Relaxed structures: ErOF

In ErOF, every Er atom was replaced by Tb. Each began in the structure of ErOF, and the atoms and the lattice relaxed within its symmetry.

TbOF (P4/nmm), spin-polarized, relaxed in r2SCAN:
{"group": "P4/nmm", "origin": 2, "cell": {"a": 3.415, "c": 6.129}, "sites": [["F", "2a", 0.25, 0.75, 0], ["O", "2c", 0.25, 0.25, 0.3607], ["Tb", "2c", 0.25, 0.25, 0.7315]]}

TbOF (P4/nmm), held on the lattice of ErOF, spin-polarized, relaxed in PBEsol:
{"group": "P4/nmm", "origin": 2, "cell": {"a": 3.352, "c": 6.0}, "sites": [["F", "2a", 0.25, 0.75, 0], ["O", "2c", 0.25, 0.25, 0.3594], ["Tb", "2c", 0.25, 0.25, 0.7303]]}

TbOF (P4/nmm), held on the lattice of ErOF, spin-polarized, relaxed in r2SCAN:
{"group": "P4/nmm", "origin": 2, "cell": {"a": 3.377, "c": 6.007}, "sites": [["F", "2a", 0.25, 0.75, 0], ["O", "2c", 0.25, 0.25, 0.3588], ["Tb", "2c", 0.25, 0.25, 0.7315]]}
